Relaxed structures: Cu2Sb

In Cu2Sb, every Cu atom was replaced by Mn, Zn or Au. Each began in the structure of Cu2Sb, and the atoms and the lattice relaxed within its symmetry.

Mn2Sb (P4/nmm), spin-polarized, not the ground state, relaxed in PBE (GPAW):
{"group": "P4/nmm", "origin": 2, "cell": {"a": 3.928, "c": 6.413}, "sites": [["Mn", "2a", 0.25, 0.75, 0], ["Mn", "2c", 0.25, 0.25, 0.7093], ["Sb", "2c", 0.25, 0.25, 0.2856]]}

Zn2Sb (P4/nmm), unstable to distortion according to a learned potential, relaxed in PBE (GPAW) (doubtful):
{"group": "P4/nmm", "origin": 2, "cell": {"a": 4.442, "c": 6.393}, "sites": [["Sb", "2c", 0.25, 0.25, 0.284], ["Zn", "2a", 0.25, 0.75, 0], ["Zn", "2c", 0.25, 0.25, 0.7244]]}

Au2Sb (P4/nmm), unstable to distortion according to a learned potential, relaxed in PBE (GPAW):
{"group": "P4/nmm", "origin": 2, "cell": {"a": 4.253, "c": 7.137}, "sites": [["Au", "2a", 0.25, 0.75, 0], ["Au", "2c", 0.25, 0.25, 0.7101], ["Sb", "2c", 0.25, 0.25, 0.3173]]}

Au2Sb (P4/nmm), held on the lattice of Cu2Sb, relaxed in PBE (GPAW):
{"group": "P4/nmm", "origin": 2, "cell": {"a": 4.035, "c": 6.149}, "sites": [["Au", "2a", 0.25, 0.75, 0], ["Au", "2c", 0.25, 0.25, 0.7022], ["Sb", "2c", 0.25, 0.25, 0.3021]]}
